Magnetic moments of Ti2Mn2CdGe7 (I-4m2)

The starting structure is that of Ti4AlGe7 (I-4m2), with the Ti on one of its sites replaced by Mn, and Al replaced by Cd.

Method
VASP relaxed the atoms and the lattice in PBE, with PBE PAW potentials (Ti_pv, Mn_pv, Ge_d, Cd), a 520 eV cutoff, Gaussian smearing of 0.1 eV and 7×7×1 k-points along the computed cell's own vectors. The spins are collinear and spin–orbit coupling is left out, so no moment has an orbital part. An atom's moment is the part within a sphere round it, so the atoms' moments needn't add up to the cell's. In a test, such moments on V to Ni lay typically 0.2 to 0.4 μB from measured ordered moments. In a test, a search of spin orders like the one below ended with antiparallel spins for three in four known antiferromagnets, and with parallel ones for seven in eight ferromagnets.

Computing times, on virtual CPUs of a shared Intel Xeon server
Method | k-points | Work | Runs | Total CPU time
PBE (VASP) | 7×7×1 | 1 cell of 24 atoms, relaxed | 8 | 9.2 h
A total includes any relaxation, mostly from another method's geometry, and further runs for band edges, spin states, other properties or references, whose cells and meshes can differ.

A machine-learned potential finds that the relaxed structure, once disturbed, distorts and gains about 15 meV per atom or more. The PBE formation energy is against the pure elements, each relaxed by the same method, and has no fitted corrections. In a test on known compounds, such values lay typically 0.05 eV per atom from measured enthalpies, and over 0.18 in one case of ten. It doesn't show whether the crystal is stable against other compounds.

Results
Property | Method and value
Net spin moment of the 24-atom cell | PBE gives 0.00 μB
Formation energy | PBE gives −0.090 eV/atom
Volume | PBE gives 16.58 Å³ per atom

In PBE the state given has antiparallel spins that cancel, and no gap or one of under 0.1 eV. Its spins started with sizes of 4 μB on Mn. The cell was doubled to hold this order. The crystal was first relaxed from a start with parallel spins, and two other patterns of signs were then tried at that geometry. The lower lay 9 meV per atom of Mn below the first state, so it was relaxed in its turn and is the one given. The first had parallel spins, with a net moment of 11.57 μB for this cell. So small a difference leaves the true order open. The relaxation kept the symmetry of the atoms and their starting spins. Any distortions of under 0.02 Å were then averaged out.

Structure
The crystal is tetragonal (I-4m2). Its 24-atom cell in POSCAR format:
Ti2Mn2CdGe7
1.0
0 -3.765 0
-3.765 0 0
0 0 -28.071
Ti Mn Ge Cd
4 4 14 2
Direct
0.5 0 0.4264
0.5 0 0.0736
0 0.5 0.9264
0 0.5 0.5736
0 0 0.1675
0.5 0.5 0.3325
0.5 0.5 0.6675
0 0 0.8325
0 0 0.3382
0 0.5 0.0952
0 0.5 0.4048
0.5 0.5 0.1618
0.5 0.5 0
0 0.5 0.25
0 0 0
0.5 0.5 0.8382
0.5 0 0.5952
0.5 0 0.9048
0 0 0.6618
0 0 0.5
0.5 0 0.75
0.5 0.5 0.5
0.5 0 0.25
0 0.5 0.75

Spin moments in μB, in the same order of atoms:
PBE: −0.08 −0.08 0.08 0.08 3.20 3.20 −3.20 −3.20 −0.05 −0.03 −0.03 −0.05 0.00 −0.04 0.00 0.05 0.03 0.03 0.05 0.00 0.04 0.00 −0.04 0.04